Relaxed structures: TiSnSe4

Sheets with different numbers of layers were taken from layered TiSnSe4, stacked as in the bulk. Each sheet stands free in vacuum, and its atoms and in-plane lattice relaxed.

TiSnSe4 (P21/m), relaxed in LDA (SIESTA):
{"group": "P2_1/m", "cell": {"a": 8.616, "b": 3.685, "c": 8.821, "beta": 95.16}, "sites": [["Se", "2e", 0.099, 0.75, 0.6768], ["Se", "2e", 0.1717, 0.75, 0.0628], ["Se", "2e", 0.3566, 0.25, 0.4007], ["Se", "2e", 0.4183, 0.25, 0.8288], ["Sn", "2e", 0.1299, 0.75, 0.3698], ["Ti", "2e", 0.3759, 0.25, 0.1013]]}

A sheet of TiSnSe4 (P21/m), 1 layer, relaxed in LDA (SIESTA):
12
Lattice="12.795 0 0 0 3.6656 0 0 0 16.2445" pbc="T T F"
Se 10.067 0.916 6.5
Se 0.627 2.749 6.506
Se 6.612 2.749 6.624
Se 3.78 0.916 6.668
Ti 1.67 0.916 7.907
Sn 7.86 0.916 8.109
Sn 11.175 2.749 8.136
Ti 4.57 2.749 8.338
Se 12.423 0.916 9.62
Se 2.46 2.749 9.576
Se 5.614 0.916 9.738
Se 8.968 2.749 9.745

A sheet of TiSnSe4 (P21/m), 2 layers, relaxed in LDA (SIESTA):
24
Lattice="12.8182 0 0 0 3.6704 0 0 0 22.1823" pbc="T T F"
Se 10.072 0.918 6.469
Se 0.641 2.753 6.544
Se 6.601 2.753 6.608
Se 3.745 0.918 6.673
Ti 1.665 0.918 7.977
Sn 7.864 0.918 8.077
Sn 11.192 2.753 8.096
Ti 4.561 2.753 8.323
Se 12.399 0.918 9.63
Se 2.479 2.753 9.624
Se 5.607 0.918 9.721
Se 8.98 2.753 9.714
Se 3.523 0.918 12.468
Se 6.896 2.753 12.462
Se 10.024 0.918 12.559
Se 0.104 2.753 12.552
Ti 7.942 0.918 13.859
Sn 1.311 0.918 14.086
Sn 4.639 2.753 14.105
Ti 10.838 2.753 14.205
Se 8.758 2.753 15.509
Se 5.902 0.918 15.575
Se 11.862 0.918 15.638
Se 2.43 2.753 15.714
